Relaxed structures: Ta2CN

One point defect at a time was put into Ta2CN: C vacancy; N vacancy; Ta vacancy. The perfect cell has 36 atoms. Its lattice was held, and the atoms relaxed.

A neutral C vacancy in Ta2CN (P-6m2), 36-atom cell, relaxed in r2SCAN (VASP):
{"group": "R3m", "cell": {"a": 8.981, "c": 17.233}, "sites": [["C", "3a", 0, 0, 0.0559], ["C", "3a", 0, 0, 0.3886], ["C", "18c", 0.0009, 0.3302, 0.7222], ["N", "3a", 0, 0, 0.2226], ["N", "3a", 0, 0, 0.5549], ["N", "3a", 0, 0, 0.889], ["N", "18c", 0.0002, 0.3327, 0.8889], ["Ta", "9b", 0.1078, 0.5539, 0.4729], ["Ta", "9b", 0.1079, 0.554, 0.305], ["Ta", "9b", 0.1101, 0.555, 0.9733], ["Ta", "9b", 0.1106, 0.2212, 0.9735], ["Ta", "9b", 0.1108, 0.5554, 0.1375], ["Ta", "9b", 0.1109, 0.2219, 0.1378]]}

A neutral C vacancy in Ta2CN (P-6m2), 36-atom cell, relaxed in PBEsol (VASP):
{"group": "R3m", "cell": {"a": 8.927, "c": 17.152}, "sites": [["C", "3a", 0, 0, 0.0558], ["C", "3a", 0, 0, 0.3886], ["C", "18c", 0.0013, 0.3308, 0.7222], ["N", "3a", 0, 0, 0.2226], ["N", "3a", 0, 0, 0.5551], ["N", "3a", 0, 0, 0.8889], ["N", "18c", 0.0002, 0.3326, 0.8889], ["Ta", "9b", 0.1085, 0.5543, 0.473], ["Ta", "9b", 0.1085, 0.5543, 0.3049], ["Ta", "9b", 0.1101, 0.5551, 0.973], ["Ta", "9b", 0.1107, 0.2214, 0.9732], ["Ta", "9b", 0.1108, 0.5554, 0.1379], ["Ta", "9b", 0.111, 0.2221, 0.1381]]}

A neutral N vacancy in Ta2CN (P-6m2), 36-atom cell, relaxed in r2SCAN (VASP):
{"group": "R3m", "cell": {"a": 8.981, "c": 17.233}, "sites": [["C", "3a", 0, 0, 0.0551], ["C", "3a", 0, 0, 0.389], ["C", "3a", 0, 0, 0.7225], ["C", "18c", 0.0004, 0.3334, 0.0556], ["N", "3a", 0, 0, 0.2223], ["N", "3a", 0, 0, 0.5554], ["N", "18c", 0.001, 0.3357, 0.5555], ["Ta", "9b", 0.1071, 0.5536, 0.6413], ["Ta", "9b", 0.1075, 0.5537, 0.4701], ["Ta", "9b", 0.1105, 0.221, 0.1378], ["Ta", "9b", 0.1106, 0.2212, 0.64], ["Ta", "9b", 0.1108, 0.5554, 0.1377], ["Ta", "9b", 0.1109, 0.2219, 0.3064]]}

A neutral N vacancy in Ta2CN (P-6m2), 36-atom cell, relaxed in PBEsol (VASP):
{"group": "R3m", "cell": {"a": 8.927, "c": 17.152}, "sites": [["C", "3a", 0, 0, 0.055], ["C", "3a", 0, 0, 0.389], ["C", "3a", 0, 0, 0.7226], ["C", "18c", 0.0004, 0.3334, 0.0556], ["N", "3a", 0, 0, 0.2223], ["N", "3a", 0, 0, 0.5555], ["N", "18c", 0.0008, 0.3356, 0.5555], ["Ta", "9b", 0.1078, 0.5539, 0.6409], ["Ta", "9b", 0.1079, 0.554, 0.4705], ["Ta", "9b", 0.1105, 0.2211, 0.1381], ["Ta", "9b", 0.1107, 0.2215, 0.6397], ["Ta", "9b", 0.1108, 0.5554, 0.1381], ["Ta", "9b", 0.111, 0.222, 0.3061]]}

A neutral Ta vacancy in Ta2CN (P-6m2), 36-atom cell, relaxed in r2SCAN (VASP):
{"group": "R3m", "cell": {"a": 8.981, "c": 17.233}, "sites": [["C", "9b", 0.2138, 0.4276, 0.4969], ["C", "9b", 0.2214, 0.1107, 0.1667], ["C", "9b", 0.2217, 0.4435, 0.1683], ["N", "9b", 0.2135, 0.427, 0.6687], ["N", "9b", 0.2219, 0.1109, 0.3321], ["N", "9b", 0.2219, 0.1109, 0.668], ["Ta", "3a", 0, 0, 0.0762], ["Ta", "3a", 0, 0, 0.2462], ["Ta", "3a", 0, 0, 0.4182], ["Ta", "3a", 0, 0, 0.5848], ["Ta", "3a", 0, 0, 0.7611], ["Ta", "18c", 0.0002, 0.3313, 0.0841], ["Ta", "18c", 0.0006, 0.3403, 0.2486]]}

A neutral Ta vacancy in Ta2CN (P-6m2), 36-atom cell, relaxed in PBEsol (VASP):
{"group": "R3m", "cell": {"a": 8.927, "c": 17.152}, "sites": [["C", "9b", 0.2137, 0.4274, 0.4973], ["C", "9b", 0.2206, 0.1103, 0.1663], ["C", "9b", 0.2218, 0.4435, 0.1684], ["N", "9b", 0.2135, 0.4271, 0.6686], ["N", "9b", 0.2215, 0.1107, 0.3321], ["N", "9b", 0.2216, 0.1108, 0.6681], ["Ta", "3a", 0, 0, 0.0762], ["Ta", "3a", 0, 0, 0.2466], ["Ta", "3a", 0, 0, 0.418], ["Ta", "3a", 0, 0, 0.5851], ["Ta", "3a", 0, 0, 0.7602], ["Ta", "18c", 0.0003, 0.3318, 0.0839], ["Ta", "18c", 0.0063, 0.3338, 0.5821]]}
